Crystal record: SnReO5 (Amm2)

SnReO5 was built from SnWO5 (Pmn21; itself made from Ta2O5 by substitution) by replacing W by Re.

VASP relaxed the cell in PBEsol, with PBE PAW potentials (O, Sn_d, Re), a 520 eV cutoff, Gaussian smearing of 0.1 eV. That geometry also served for SCAN (VASP). A copy was also relaxed with the machine-learned potential PET-OMat-S.

Computing times, on virtual CPUs of a shared server
Method | k-points | One run
PBEsol (VASP) | 8×8×2 | 4.8 min on 16 CPUs
SCAN (VASP) | 8×8×2 | 13 min on 16 CPUs
PET-OMat-S | n/a | under 1 s on 1 CPU
One run is the wall time to compute the 14-atom cell from scratch, at fixed geometry with those k-points, plus any analysis of its bands, orbitals and charges, which differs between methods.

A machine-learned potential finds that this structure, once disturbed, distorts and gains at least 25 meV per atom. The density of states is a broadened average over interpolated bands, and can be 20% or more from the value at the Fermi level itself. The orbitals' densities at the program's own Fermi level add up to more than the PBEsol density of states. Two such values in three are over 10% too low, and some by half. PBEsol often misses the gap of magnetic compounds like this one. The spins were started parallel, and another order may lie lower.

Orthorhombic, Amm2 (No. 38), with a = 3.796 Å, b = 3.819 Å, c = 13.429 Å
O 2a (0, 0, 0.7038), 2a (0, 0, 0.3353), 2b (1/2, 0, 0.8498), 2b (1/2, 0, 0.1251), 2a (0, 0, 0.9874)
Sn 2a (0, 0, 0.1448)
Re 2a (0, 0, 0.8538)

Property | PBEsol | PET-OMat-S | SCAN
Formation energy (eV/atom) | −1.449 | n/a | n/a
Spin moment per atom (μB) | 0.07 | n/a | 0.00
Volume per atom (Å³) | 13.90 | 14.32 | n/a
Density of states within 0.4 eV of E_F (states/eV per atom) | 0.33 | n/a | 0.35

It has no band gap in PBEsol, and the states at the Fermi level are mainly Re d and O p.

At 0 K, PET-OMat-S finds it unstable against strain.